Pb2HfRuO6 (P4/mmm)

This crystal was built from Sr2HfRuO6 (P4/mmm; itself made from SrRuO3 by substitution) by replacing Sr by Pb.

The geometry is from PBE (VASP, 520 eV cutoff) under symmetry constraints. Single-point runs followed with r2SCAN (our DFT code). Values from the machine-learned potential SevenNet-0 and PBEsol (our DFT code) follow a separate relaxation.

Computing times, on virtual CPUs of a shared Intel Xeon (Granite Rapids) server
Method | k-points | One run
PBE (VASP) | 8×8×4 | not given
PBEsol (our DFT code) | 8×8×4 | 81 s on 1 CPU
r2SCAN (our DFT code) | 8×8×4 | 1.9 min on 2 CPUs
HSEsol (our DFT code) | 4×4×2 | 5.1 min on 2 CPUs
SevenNet-0 | n/a | under 1 s on 1 CPU
One run is the wall time to compute the 10-atom cell from scratch, at fixed geometry with those k-points, plus any analysis of its bands, orbitals and charges, which differs between methods.

A machine-learned potential finds that this structure, once disturbed, distorts and gains at least 31 meV per atom. The density of states is a broadened average over interpolated bands, and can be 20% or more from the value at the Fermi level itself. The spins were started parallel, and another order may lie lower.

Formation energy (eV/atom): PBE gives −1.737, SevenNet-0 gives −1.745, PBEsol gives −1.741
Spin moment per atom (μB): PBE gives 0.18, r2SCAN gives 0.21, PBEsol gives 0.14
Volume per atom (Å³): PBE gives 13.51, SevenNet-0 gives 13.62, PBEsol gives 13.05
Density of states at E_F (states/eV per atom): PBE gives 0.32, r2SCAN gives 0.22, PBEsol gives 0.35

It has no band gap in PBE, and the states at the Fermi level are mainly Ru d and O p.

At 0 K, SevenNet-0 finds it unstable, with imaginary vibration at the zone centre (down to 125i cm⁻¹).

The crystal is tetragonal, P4/mmm (No. 123), with a = 4.071 Å, c = 8.153 Å. Its sites are O 2g (0, 0, 0.244), 2f (0, 1/2, 0), 2e (0, 1/2, 1/2); Pb 2h (1/2, 1/2, 0.242); Ru 1a (0, 0, 0); Hf 1b (0, 0, 1/2).